Li8VO5F (P63)

The starting structure is Materials Project mp-859132.

VASP relaxed the atoms and the lattice in PBE+U, with PBE PAW potentials (Li_sv, O, F, V_pv), a 520 eV cutoff, Gaussian smearing of 0.05 eV, U = 3.25 eV on V d and 5×5×2 k-points along the computed cell's own vectors. r2SCAN was run once at that geometry, with no U, from the same starting spins. The spins are collinear and spin–orbit coupling is left out, so no moment has an orbital part. An atom's moment is the part within a sphere round it, so the atoms' moments needn't add up to the cell's. In a test, such moments on V to Ni lay typically 0.2 to 0.4 μB from measured ordered moments. In a test, a search of spin orders like the one below ended with antiparallel spins for three in four known antiferromagnets, and with parallel ones for seven in eight ferromagnets.

Computing times, on virtual CPUs of a shared Intel Xeon server
Method | k-points | Work | Runs | Total CPU time
PBE+U (VASP) | 5×5×2 | 1 cell of 30 atoms, relaxed | 3 | 56 min
r2SCAN (VASP) | 5×5×2 | 1 cell of 30 atoms, fixed geometry | 1 | 59 min
A total includes any relaxation, mostly from another method's geometry, and further runs for band edges, spin states, other properties or references, whose cells and meshes can differ.

The PBE+U formation energy is against the pure elements, each relaxed by the same method but with no U on V. It includes the fitted corrections of Wang et al. (2021) that the Materials Project uses: −0.687 eV for each O, −0.462 eV for each F and −1.700 eV for each V. In a test on known compounds, such values lay typically 0.05 eV per atom from measured enthalpies, and over 0.18 in one case of ten. It doesn't show whether the crystal is stable against other compounds.

The crystal is hexagonal, P63 (No. 173), with a = 5.629 Å, c = 10.859 Å. These and the sites are of the conventional cell, and the computed one has 30 atoms.

Element | Site | Position | Spin moment in PBE+U (μB) | Spin moment in r2SCAN (μB)
Li | 6c | 0.0297, 0.3175, 0.2724 | 0.00 | 0.00
Li | 6c | 0.0164, 0.6242, 0.1207 | 0.00 | 0.00
Li | 2b | 1/3, 2/3, 0.4171 | 0.00 | 0.00
Li | 2b | 2/3, 1/3, 0.4284 | 0.00 | 0.00
O | 6c | 0.3297, 0.0014, 0.4475 | 0.00 | 0.01
O | 2b | 1/3, 2/3, 0.2102 | 0.00 | 0.00
O | 2a | 0, 0, 0.1765 | 0.02 | 0.03
F | 2b | 2/3, 1/3, 0.2027 | 0.00 | 0.00
V | 2a | 0, 0, 0.4891 | 1.85 | 1.79

Net spin moment of the 30-atom cell: PBE+U gives 4.00 μB, r2SCAN gives 4.00 μB
Formation energy: PBE+U gives −2.302 eV/atom
Volume: PBE+U gives 9.93 Å³ per atom

In PBE+U the state given has parallel spins, and a gap at the computed k-points. Its spins started with sizes of 3 μB on V. The crystal was first relaxed from a start with parallel spins, and one other pattern of signs was then tried at that geometry. The first state is the one given. The other had antiparallel spins that cancel, and lay within 1 meV per atom of V of it, above or below. So small a difference leaves the true order open. The relaxation kept the symmetry of the atoms and their starting spins. Any distortions of under 0.02 Å were then averaged out.